Relaxed structures: In5AsSb4

In In5AsSb4, every As atom was replaced by N or P. Each began in the structure of In5AsSb4, and the atoms and the lattice relaxed within its symmetry.

In5AsSb4 (R3m), relaxed in AM05 (VASP):
{"group": "R3m", "cell": {"a": 4.567, "c": 55.908}, "sites": [["As", "3a", 0, 0, 0.2502], ["In", "3a", 0, 0, 0.2028], ["In", "3a", 0, 0, 0.4001], ["In", "3a", 0, 0, 0.597], ["In", "3a", 0, 0, 0.8015], ["In", "3a", 0, 0, 0.9987], ["Sb", "3a", 0, 0, 0.0492], ["Sb", "3a", 0, 0, 0.4506], ["Sb", "3a", 0, 0, 0.6479], ["Sb", "3a", 0, 0, 0.852]]}

In5AsSb4 (R3m), relaxed in revTPSS (VASP):
{"group": "R3m", "cell": {"a": 4.573, "c": 55.972}, "sites": [["As", "3a", 0, 0, 0.7497], ["In", "3a", 0, 0, 0.0014], ["In", "3a", 0, 0, 0.1985], ["In", "3a", 0, 0, 0.403], ["In", "3a", 0, 0, 0.5999], ["In", "3a", 0, 0, 0.7971], ["Sb", "3a", 0, 0, 0.148], ["Sb", "3a", 0, 0, 0.3521], ["Sb", "3a", 0, 0, 0.5494], ["Sb", "3a", 0, 0, 0.9508]]}

In5NSb4 (R3m), unstable to distortion according to a learned potential, relaxed in r2SCAN (VASP):
{"group": "R3m", "cell": {"a": 4.441, "c": 54.751}, "sites": [["In", "3a", 0, 0, 0.0043], ["In", "3a", 0, 0, 0.195], ["In", "3a", 0, 0, 0.4092], ["In", "3a", 0, 0, 0.5997], ["In", "3a", 0, 0, 0.7896], ["N", "3a", 0, 0, 0.7505], ["Sb", "3a", 0, 0, 0.1439], ["Sb", "3a", 0, 0, 0.3569], ["Sb", "3a", 0, 0, 0.5483], ["Sb", "3a", 0, 0, 0.9527]]}

In5NSb4 (R3m), unstable to distortion according to a learned potential, relaxed in PBEsol (Quantum ESPRESSO):
{"group": "R3m", "cell": {"a": 4.398, "c": 54.604}, "sites": [["In", "3a", 0, 0, 0.2107], ["In", "3a", 0, 0, 0.4004], ["In", "3a", 0, 0, 0.5906], ["In", "3a", 0, 0, 0.8052], ["In", "3a", 0, 0, 0.9957], ["N", "3a", 0, 0, 0.2497], ["Sb", "3a", 0, 0, 0.0472], ["Sb", "3a", 0, 0, 0.4516], ["Sb", "3a", 0, 0, 0.6428], ["Sb", "3a", 0, 0, 0.856]]}

In5NSb4 (R3m), unstable to distortion according to a learned potential, relaxed in AM05 (VASP):
{"group": "R3m", "cell": {"a": 4.424, "c": 54.709}, "sites": [["In", "3a", 0, 0, 0.2105], ["In", "3a", 0, 0, 0.4004], ["In", "3a", 0, 0, 0.5907], ["In", "3a", 0, 0, 0.805], ["In", "3a", 0, 0, 0.9958], ["N", "3a", 0, 0, 0.2495], ["Sb", "3a", 0, 0, 0.0473], ["Sb", "3a", 0, 0, 0.4517], ["Sb", "3a", 0, 0, 0.6431], ["Sb", "3a", 0, 0, 0.856]]}

In5NSb4 (R3m), unstable to distortion according to a learned potential, relaxed in LDA (SIESTA):
{"group": "R3m", "cell": {"a": 4.378, "c": 54.31}, "sites": [["In", "3a", 0, 0, 0.2106], ["In", "3a", 0, 0, 0.4004], ["In", "3a", 0, 0, 0.5905], ["In", "3a", 0, 0, 0.8051], ["In", "3a", 0, 0, 0.9957], ["N", "3a", 0, 0, 0.2498], ["Sb", "3a", 0, 0, 0.0472], ["Sb", "3a", 0, 0, 0.4517], ["Sb", "3a", 0, 0, 0.6428], ["Sb", "3a", 0, 0, 0.8561]]}

In5PSb4 (R3m), relaxed in AM05 (VASP):
{"group": "R3m", "cell": {"a": 4.535, "c": 55.591}, "sites": [["In", "3a", 0, 0, 0.2042], ["In", "3a", 0, 0, 0.4001], ["In", "3a", 0, 0, 0.5958], ["In", "3a", 0, 0, 0.8022], ["In", "3a", 0, 0, 0.998], ["P", "3a", 0, 0, 0.2502], ["Sb", "3a", 0, 0, 0.0488], ["Sb", "3a", 0, 0, 0.4509], ["Sb", "3a", 0, 0, 0.6469], ["Sb", "3a", 0, 0, 0.8529]]}

In5PSb4 (R3m), relaxed in revTPSS (VASP):
{"group": "R3m", "cell": {"a": 4.544, "c": 55.69}, "sites": [["In", "3a", 0, 0, 0.2042], ["In", "3a", 0, 0, 0.4001], ["In", "3a", 0, 0, 0.5958], ["In", "3a", 0, 0, 0.8022], ["In", "3a", 0, 0, 0.998], ["P", "3a", 0, 0, 0.2503], ["Sb", "3a", 0, 0, 0.0488], ["Sb", "3a", 0, 0, 0.4508], ["Sb", "3a", 0, 0, 0.6469], ["Sb", "3a", 0, 0, 0.8528]]}

In5PSb4 (R3m), relaxed in LDA (SIESTA):
{"group": "R3m", "cell": {"a": 4.495, "c": 55.094}, "sites": [["In", "3a", 0, 0, 0.002], ["In", "3a", 0, 0, 0.1978], ["In", "3a", 0, 0, 0.4042], ["In", "3a", 0, 0, 0.5999], ["In", "3a", 0, 0, 0.7958], ["P", "3a", 0, 0, 0.7496], ["Sb", "3a", 0, 0, 0.1472], ["Sb", "3a", 0, 0, 0.3531], ["Sb", "3a", 0, 0, 0.5492], ["Sb", "3a", 0, 0, 0.9512]]}
